Relaxed structures: Sn4Ge11Si

One point defect at a time was put into Sn4Ge11Si: Ge vacancy (site 1 of 11); Ge vacancy (site 6 of 11); Sn vacancy (site 4 of 4). The perfect cell has 48 atoms. Its lattice was held, and the atoms relaxed.

A neutral Ge vacancy (site 1 of 11) in Sn4Ge11Si (P3m1), 48-atom cell, relaxed in r2SCAN:
{"group": "P31m", "cell": {"a": 7.184, "c": 27.486}, "sites": [["Ge", "1a", 0, 0, 0.0576], ["Ge", "1a", 0, 0, 0.279], ["Ge", "1a", 0, 0, 0.4481], ["Ge", "1a", 0, 0, 0.5371], ["Ge", "1a", 0, 0, 0.6991], ["Ge", "1a", 0, 0, 0.9679], ["Ge", "2b", "1/3", "2/3", 0.0611], ["Ge", "2b", "1/3", "2/3", 0.2011], ["Ge", "2b", "1/3", "2/3", 0.2904], ["Ge", "2b", "1/3", "2/3", 0.4455], ["Ge", "2b", "1/3", "2/3", 0.5353], ["Ge", "2b", "1/3", "2/3", 0.699], ["Ge", "2b", "1/3", "2/3", 0.9704], ["Ge", "3c", 0, 0.3118, 0.1816], ["Ge", "3c", 0, 0.3276, 0.0899], ["Ge", "3c", 0, 0.3343, 0.5646], ["Ge", "3c", 0, 0.6653, 0.9408], ["Si", "3c", 0, 0.6709, 0.3137], ["Sn", "1a", 0, 0, 0.795], ["Sn", "2b", "1/3", "2/3", 0.7946], ["Sn", "3c", 0, 0.3335, 0.6625], ["Sn", "3c", 0, 0.6657, 0.8434], ["Sn", "3c", 0, 0.671, 0.4095]]}

A neutral Ge vacancy (site 1 of 11) in Sn4Ge11Si (P3m1), 48-atom cell, relaxed in PBEsol:
{"group": "P31m", "cell": {"a": 7.167, "c": 27.452}, "sites": [["Ge", "1a", 0, 0, 0.0585], ["Ge", "1a", 0, 0, 0.2725], ["Ge", "1a", 0, 0, 0.4474], ["Ge", "1a", 0, 0, 0.5365], ["Ge", "1a", 0, 0, 0.699], ["Ge", "1a", 0, 0, 0.9688], ["Ge", "2b", "1/3", "2/3", 0.0639], ["Ge", "2b", "1/3", "2/3", 0.2003], ["Ge", "2b", "1/3", "2/3", 0.2899], ["Ge", "2b", "1/3", "2/3", 0.4437], ["Ge", "2b", "1/3", "2/3", 0.5338], ["Ge", "2b", "1/3", "2/3", 0.6988], ["Ge", "2b", "1/3", "2/3", 0.9727], ["Ge", "3c", 0, 0.3009, 0.1844], ["Ge", "3c", 0, 0.3253, 0.0921], ["Ge", "3c", 0, 0.335, 0.5636], ["Ge", "3c", 0, 0.6643, 0.9426], ["Si", "3c", 0, 0.6734, 0.3115], ["Sn", "1a", 0, 0, 0.7951], ["Sn", "2b", "1/3", "2/3", 0.7944], ["Sn", "3c", 0, 0.3336, 0.6617], ["Sn", "3c", 0, 0.6651, 0.8448], ["Sn", "3c", 0, 0.6727, 0.4073]]}

A neutral Ge vacancy (site 6 of 11) in Sn4Ge11Si (P3m1), 48-atom cell, relaxed in r2SCAN:
{"group": "P31m", "cell": {"a": 7.184, "c": 27.486}, "sites": [["Ge", "1a", 0, 0, 0.1631], ["Ge", "1a", 0, 0, 0.5662], ["Ge", "2b", "1/3", "2/3", 0.0823], ["Ge", "2b", "1/3", "2/3", 0.1722], ["Ge", "2b", "1/3", "2/3", 0.566], ["Ge", "3c", 0, 0.3334, 0.9423], ["Ge", "3c", 0, 0.6661, 0.7002], ["Ge", "3c", 0, 0.6668, 0.5375], ["Ge", "3c", 0, 0.6669, 0.4481], ["Ge", "3c", 0, 0.6699, 0.289], ["Ge", "3c", 0, 0.6701, 0.9718], ["Ge", "3c", 0, 0.6703, 0.1985], ["Ge", "3c", 0, 0.6892, 0.0624], ["Si", "3c", 0, 0.3341, 0.316], ["Sn", "1a", 0, 0, 0.6641], ["Sn", "2b", "1/3", "2/3", 0.6637], ["Sn", "3c", 0, 0.3324, 0.8449], ["Sn", "3c", 0, 0.3337, 0.4118], ["Sn", "3c", 0, 0.6658, 0.7957]]}

A neutral Ge vacancy (site 6 of 11) in Sn4Ge11Si (P3m1), 48-atom cell, relaxed in PBEsol:
{"group": "P31m", "cell": {"a": 7.167, "c": 27.452}, "sites": [["Ge", "1a", 0, 0, 0.1585], ["Ge", "1a", 0, 0, 0.5658], ["Ge", "2b", "1/3", "2/3", 0.0816], ["Ge", "2b", "1/3", "2/3", 0.1718], ["Ge", "2b", "1/3", "2/3", 0.5655], ["Ge", "3c", 0, 0.3339, 0.9444], ["Ge", "3c", 0, 0.6661, 0.7003], ["Ge", "3c", 0, 0.6669, 0.5371], ["Ge", "3c", 0, 0.6671, 0.4475], ["Ge", "3c", 0, 0.6705, 0.288], ["Ge", "3c", 0, 0.6706, 0.9737], ["Ge", "3c", 0, 0.6726, 0.1974], ["Ge", "3c", 0, 0.7011, 0.0647], ["Si", "3c", 0, 0.3346, 0.3148], ["Sn", "1a", 0, 0, 0.6638], ["Sn", "2b", "1/3", "2/3", 0.6633], ["Sn", "3c", 0, 0.3316, 0.8468], ["Sn", "3c", 0, 0.334, 0.4106], ["Sn", "3c", 0, 0.665, 0.7959]]}
